Relaxed structures: Y6Sc4Al2PN11

A second P atom was put on N sites at different distances from the first, in P-doped Y3Sc2AlN6. All runs used one cell of 24 atoms, in which the atoms and the lattice relaxed.

Y6Sc4Al2PN11 (P1), relaxed in r2SCAN:
24
Lattice="0.0178 6.6281 0.0755 1.5141 -0.069 -6.4362 -7.5665 -1.678 -0.1048" pbc="T T T"
Sc 1.403 3.211 -6.354
Sc -6.007 4.842 -6.326
N -3.651 4.705 -5.914
N -3.66 1.57 -5.694
Sc -1.181 1.592 -5.374
Sc -1.254 4.857 -5.356
N 0.888 1.601 -4.98
N 0.858 4.891 -4.935
Al -3.615 3.156 -4.375
Al -3.637 0.37 -4.16
N -1.715 0.043 -3.856
N -1.694 3.254 -3.875
Y -6.686 1.574 -3.358
Y 0.573 -0.051 -3.278
P -4.385 5.016 -3.052
N -4.283 1.7 -2.918
Y -1.983 1.661 -2.078
Y -1.917 4.946 -2.045
N 0.355 1.644 -1.497
N 0.379 4.893 -1.506
Y -4.83 3.184 -1.017
Y -4.851 -0.075 -0.884
N -2.483 -0.02 -0.508
N -2.391 3.297 -0.472

Y6Sc4Al2PN11 (P1), relaxed in PBEsol:
24
Lattice="0.0039 6.5883 0.0146 1.512 -0.0133 -6.3846 -7.4821 -1.6517 -0.0723" pbc="T T T"
Sc 1.415 3.272 -6.317
Sc -5.921 4.911 -6.297
N -3.603 4.874 -5.913
N -3.628 1.634 -5.671
Sc -1.154 1.64 -5.338
Sc -1.263 4.91 -5.336
N 0.911 1.651 -4.95
N 0.858 4.913 -4.941
Al -3.597 3.062 -4.269
Al -3.621 0.297 -4.215
N -1.681 0.045 -3.851
N -1.658 3.251 -3.851
Y -6.637 1.628 -3.319
Y 0.567 -0.014 -3.238
P -4.34 4.953 -3.069
N -4.24 1.666 -2.903
Y -1.966 1.654 -2.075
Y -1.897 4.927 -2.047
N -7.109 3.253 -1.594
N 0.355 1.667 -1.52
Y -4.779 3.233 -0.975
Y -4.781 0.005 -0.939
N -2.442 -0.001 -0.503
N -2.388 3.287 -0.488

Y6Sc4Al2PN11 (P1), relaxed in r2SCAN+D3(BJ)-ATM:
24
Lattice="0.0163 6.6099 0.0685 1.5126 -0.0626 -6.4195 -7.5372 -1.6718 -0.0978" pbc="T T T"
Sc 1.412 3.213 -6.336
Sc -5.978 4.84 -6.309
N -3.631 4.71 -5.896
N -3.654 1.575 -5.68
Sc -1.173 1.595 -5.361
Sc -1.253 4.854 -5.343
N 0.893 1.603 -4.966
N 0.863 4.884 -4.926
Al -3.606 3.146 -4.362
Al -3.629 0.362 -4.156
N -1.709 0.041 -3.852
N -1.684 3.247 -3.866
Y 0.573 -0.048 -3.269
Y -6.662 1.576 -3.345
P -4.366 4.999 -3.045
N -4.268 1.691 -2.907
Y -1.975 1.657 -2.074
Y -1.908 4.933 -2.039
N -7.158 3.213 -1.601
N 0.357 1.641 -1.496
Y -4.809 3.181 -1.013
Y -4.831 -0.067 -0.888
N -2.47 -0.017 -0.505
N -2.386 3.288 -0.472

Y3Sc2AlPN5 (P1), close pair, relaxed in r2SCAN:
24
Lattice="-0.0015 6.724 -0.0009 1.4419 0.0005 -6.4216 -7.7132 -1.679 -0.2058" pbc="T T T"
N -3.652 1.684 -5.742
P -4.036 5.043 -5.664
Sc -1.292 1.698 -5.436
Sc -1.314 5.022 -5.437
N 0.776 1.705 -5.006
N 0.73 5.02 -4.999
Al -3.669 0.345 -4.295
Al -3.661 3.022 -4.295
N -1.767 0.055 -3.881
N -1.758 3.314 -3.886
Y -6.956 1.676 -3.54
Y 0.569 0.004 -3.35
P -4.517 5.043 -3.095
N -4.367 1.685 -2.986
Y -2.01 1.695 -2.15
Y -2.004 5.029 -2.168
N 0.314 1.726 -1.566
N 0.32 4.998 -1.568
Y -4.949 0.127 -1.132
Y -4.98 3.237 -1.141
N -2.453 0.007 -0.557
N -2.437 3.357 -0.543
Sc -0.228 0.006 -0.036
Sc -0.233 3.359 -0.025

Y3Sc2AlPN5 (P1), close pair, relaxed in PBEsol:
24
Lattice="-0.0023 6.6877 -0.0016 1.4342 0.0009 -6.3722 -7.6319 -1.6689 -0.1951" pbc="T T T"
N -3.632 1.677 -5.71
P -3.993 5.017 -5.606
Sc -1.271 1.691 -5.392
Sc -1.294 4.994 -5.393
N 0.789 1.695 -4.964
N 0.746 4.994 -4.959
Al -3.645 0.345 -4.26
Al -3.634 3.007 -4.259
N -1.736 0.055 -3.85
N -1.718 3.298 -3.853
Y -6.884 1.669 -3.498
Y 0.561 0.004 -3.321
P -4.469 5.017 -3.081
N -4.331 1.677 -2.941
Y -1.989 1.687 -2.132
Y -1.979 5.001 -2.147
N 0.317 1.714 -1.551
N 0.321 4.975 -1.553
Y -4.896 0.124 -1.122
Y -4.919 3.222 -1.129
N -2.429 0.007 -0.549
N -2.416 3.34 -0.535
Sc -0.227 0.004 -0.043
Sc -0.205 3.341 -0.019

Y3Sc2AlPN5 (P1), close pair, relaxed in r2SCAN+D3(BJ)-ATM:
24
Lattice="-0.001 6.7076 0.0004 1.4391 -0.0007 -6.4062 -7.6806 -1.6755 -0.2016" pbc="T T T"
N -3.648 1.68 -5.728
P -4.017 5.03 -5.645
Sc -1.284 1.694 -5.422
Sc -1.307 5.007 -5.422
N 0.781 1.7 -4.99
N 0.737 5.006 -4.983
Al -3.66 0.343 -4.284
Al -3.652 3.015 -4.284
N -1.76 0.055 -3.873
N -1.749 3.305 -3.877
Y -6.919 1.67 -3.526
Y 0.569 0.003 -3.344
P -4.496 5.031 -3.087
N -4.354 1.68 -2.977
Y -1.992 5.015 -2.161
Y -2 1.691 -2.144
N 0.316 1.721 -1.558
N 0.324 4.987 -1.559
Y -4.924 0.125 -1.127
Y -4.957 3.23 -1.135
N -2.445 0.007 -0.555
N -2.43 3.348 -0.54
Sc -0.224 0.004 -0.039
Sc -0.217 3.349 -0.019

Y3Sc2AlPN5 (P1), middle pair, relaxed in r2SCAN:
24
Lattice="-0.0343 6.8198 -0.0264 1.4616 0.0175 -6.5543 -7.6395 -1.669 -0.1579" pbc="T T T"
N -3.436 5.375 -6.128
N -3.624 1.624 -5.745
Sc -1.442 5.108 -5.629
Sc -1.35 1.799 -5.465
P -6.19 3.5 -5.268
N 0.756 1.764 -5.157
Al -3.53 -0.092 -4.713
Al -3.908 2.976 -4.225
N -1.721 0 -4.002
N -1.85 3.32 -3.945
Y -6.821 1.695 -3.411
Y 0.518 0.108 -3.316
P -4.501 5.213 -3.145
N -4.488 1.912 -2.692
Y -2.236 1.718 -2.226
Y -2.008 5.071 -2.244
N 0.28 5.133 -1.763
N 0.3 1.753 -1.583
Y -4.889 0.15 -1.102
Y -5.131 3.488 -0.908
N -2.36 0.031 -0.585
N -2.44 3.427 -0.515
Sc -0.308 0.223 -0.112
Sc -0.314 3.224 -0.086

Y3Sc2AlPN5 (P1), middle pair, relaxed in PBEsol:
24
Lattice="-0.02 6.7662 -0.0634 1.4487 0.0562 -6.4893 -7.5145 -1.6703 -0.1336" pbc="T T T"
N -3.468 5.369 -6.045
N -3.54 1.706 -5.796
Sc -1.293 1.808 -5.454
Sc -1.448 5.159 -5.528
P -6.12 3.504 -5.207
N 0.813 1.796 -5.114
Al -3.615 0.107 -4.494
Al -3.781 2.987 -4.254
N -1.705 0.04 -3.938
N -1.741 3.325 -3.914
Y -6.737 1.668 -3.41
Y 0.505 0.111 -3.248
P -4.411 5.063 -3.11
N -4.324 1.628 -2.955
Y -2.156 1.709 -2.216
Y -1.961 5.037 -2.19
N 0.307 5.089 -1.736
N 0.313 1.749 -1.584
Y -4.802 0.125 -1.068
Y -5.007 3.477 -0.877
N -2.334 0.044 -0.544
N -2.42 3.391 -0.536
Sc -0.243 0.225 -0.085
Sc -0.259 3.226 -0.113

Y3Sc2AlPN5 (P1), middle pair, relaxed in r2SCAN+D3(BJ)-ATM:
24
Lattice="-0.0343 6.8018 -0.0266 1.4628 0.0178 -6.5392 -7.5965 -1.6643 -0.1465" pbc="T T T"
N -3.432 5.359 -6.105
N -3.608 1.624 -5.737
Sc -1.427 5.097 -5.602
Sc -1.331 1.791 -5.457
P -6.163 3.493 -5.237
N 0.772 1.761 -5.141
Al -3.522 -0.083 -4.696
Al -3.881 2.974 -4.218
N -1.711 0.004 -3.99
N -1.824 3.315 -3.936
Y -6.787 1.689 -3.396
Y 0.518 0.108 -3.303
P -4.471 5.193 -3.132
N -4.457 1.898 -2.695
Y -2.215 1.713 -2.219
Y -1.993 5.058 -2.226
N 0.285 5.121 -1.747
N 0.304 1.749 -1.578
Y -4.859 0.147 -1.096
Y -5.089 3.476 -0.904
N -2.347 0.032 -0.575
N -2.431 3.416 -0.512
Sc -0.288 0.219 -0.106
Sc -0.293 3.219 -0.08

Y3Sc2AlPN5 (P1), far pair, relaxed in r2SCAN:
24
Lattice="-0.002 6.7713 -0.0059 1.4067 0.0053 -6.5972 -7.7208 -1.6903 -0.2501" pbc="T T T"
Sc -6.204 5.106 -6.825
N -4.139 5.078 -6.603
P -4.123 1.713 -5.875
Sc -1.303 1.703 -5.551
Sc -1.374 5.103 -5.629
N 0.709 1.698 -5.17
N 0.638 5.079 -5.171
Al -3.649 0.295 -4.133
Al -3.608 3.099 -4.122
N -1.775 0.05 -3.959
N -1.742 3.329 -3.948
Y -6.954 1.688 -3.697
Y 0.536 0.006 -3.496
P -4.518 5.074 -3.391
N -4.279 1.699 -2.914
Y -1.956 5.08 -2.184
Y -1.986 1.677 -2.079
N 0.311 1.731 -1.677
N 0.307 5.029 -1.694
Y -4.955 -0.017 -1.217
Y -5.002 3.406 -1.245
N -2.576 -0.037 -0.58
N -2.446 3.413 -0.548
Sc -0.266 3.416 -0.03

Y3Sc2AlPN5 (P1), far pair, relaxed in PBEsol:
24
Lattice="-0.0043 6.7294 -0.0117 1.4115 0.0106 -6.5324 -7.6334 -1.6769 -0.222" pbc="T T T"
Sc -6.114 5.08 -6.715
N -4.014 5.057 -6.454
P -4.077 1.71 -5.827
Sc -1.368 5.077 -5.572
Sc -1.275 1.695 -5.497
N 0.733 1.685 -5.113
N 0.657 5.057 -5.126
Al -3.622 0.273 -4.116
Al -3.57 3.1 -4.098
N -1.741 0.047 -3.922
N -1.696 3.317 -3.909
Y -6.853 1.688 -3.635
Y 0.534 0.01 -3.444
P -4.476 5.042 -3.325
N -4.251 1.69 -2.879
Y -1.933 5.054 -2.167
Y -1.967 1.669 -2.073
N 0.321 1.713 -1.654
N 0.314 5.004 -1.664
Y -4.89 -0.013 -1.191
Y -4.921 3.389 -1.212
N -2.542 -0.028 -0.568
N -2.431 3.39 -0.546
Sc -0.265 3.403 -0.042

Y3Sc2AlPN5 (P1), far pair, relaxed in r2SCAN+D3(BJ)-ATM:
24
Lattice="-0.0026 6.7541 -0.0083 1.4114 0.0075 -6.577 -7.6806 -1.6852 -0.2347" pbc="T T T"
Sc -6.155 5.094 -6.776
N -4.071 5.069 -6.545
P -4.093 1.711 -5.857
Sc -1.376 5.092 -5.61
Sc -1.289 1.699 -5.535
N 0.722 1.693 -5.15
N 0.647 5.07 -5.157
Al -3.636 0.289 -4.126
Al -3.591 3.097 -4.114
N -1.765 0.049 -3.948
N -1.727 3.324 -3.936
Y -6.901 1.688 -3.672
Y 0.536 0.007 -3.478
P -4.494 5.061 -3.369
N -4.266 1.695 -2.907
Y -1.944 5.069 -2.177
Y -1.973 1.674 -2.075
N 0.318 1.724 -1.667
N 0.312 5.02 -1.681
Y -4.929 -0.016 -1.206
Y -4.964 3.399 -1.229
N -2.559 -0.032 -0.574
N -2.442 3.402 -0.548
Sc -0.263 3.411 -0.031

Y3Sc2AlN6 (P1), relaxed in r2SCAN:
24
Lattice="0.0004 6.5114 -0.0003 1.4684 0.0004 -6.3588 -7.3243 -1.6284 -0.0822" pbc="T T T"
Sc 1.436 0 -6.316
Sc 1.437 3.256 -6.316
N -3.597 1.628 -5.694
N -3.596 4.883 -5.694
Sc -1.199 1.628 -5.325
Sc -1.199 4.884 -5.326
N 0.935 1.628 -4.901
N 0.936 4.884 -4.901
Al -3.66 0.003 -4.262
Al -3.66 3.259 -4.262
N -1.695 0.001 -3.854
N -1.695 3.256 -3.855
Y -6.497 1.627 -3.331
Y -6.497 4.883 -3.331
N -4.218 1.626 -2.861
N -4.218 4.882 -2.861
Y -1.942 1.628 -2.157
Y -1.942 4.884 -2.157
N -6.957 -0.001 -1.608
N -6.957 3.255 -1.608
Y -4.658 -0.001 -1.017
Y -4.657 3.255 -1.018
N -2.348 0 -0.5
N -2.348 3.256 -0.5

Y3Sc2AlN6 (P1), relaxed in PBEsol:
24
Lattice="0 6.478 0.0002 1.4637 -0.0001 -6.3175 -7.2598 -1.6196 -0.0723" pbc="T T T"
Sc 1.438 0 -6.279
Sc 1.439 3.239 -6.279
N -3.56 1.619 -5.659
N -3.56 4.858 -5.658
Sc -1.178 1.619 -5.287
Sc -1.178 4.858 -5.287
N 0.951 1.619 -4.864
N 0.951 4.858 -4.864
Al -3.654 -0.001 -4.234
Al -3.654 3.239 -4.234
N -1.661 0 -3.826
N -1.661 3.239 -3.826
Y -6.448 1.619 -3.295
Y -6.448 4.858 -3.295
N -4.183 1.62 -2.829
N -4.183 4.859 -2.829
Y -1.924 1.619 -2.142
Y -1.923 4.858 -2.142
N -6.898 0 -1.585
N -6.898 3.239 -1.585
Y -4.611 0 -1.006
Y -4.611 3.239 -1.006
N -2.319 0 -0.491
N -2.319 3.239 -0.491

Y3Sc2AlN6 (started in P1), relaxed in r2SCAN+D3(BJ)-ATM:
{"group": "Cm", "cell": {"a": 14.598, "b": 3.248, "c": 6.513, "beta": 102.4}, "sites": [["Al", "2a", 0.1832, 0.5, 0.3376], ["N", "2a", 0.001, 0.5, 0.7602], ["N", "2a", 0.1655, 0, 0.1131], ["N", "2a", 0.1677, 0, 0.5585], ["N", "2a", 0.3241, 0.5, 0.3983], ["N", "2a", 0.3325, 0.5, 0.9259], ["N", "2a", 0.4872, 0, 0.23], ["Sc", "2a", 0.3346, 0, 0.1668], ["Sc", "2a", 0.4988, 0.5, 0.007], ["Y", "2a", 0.005, 0, 0.4892], ["Y", "2a", 0.1669, 0.5, 0.8482], ["Y", "2a", 0.3339, 0, 0.6651]]}
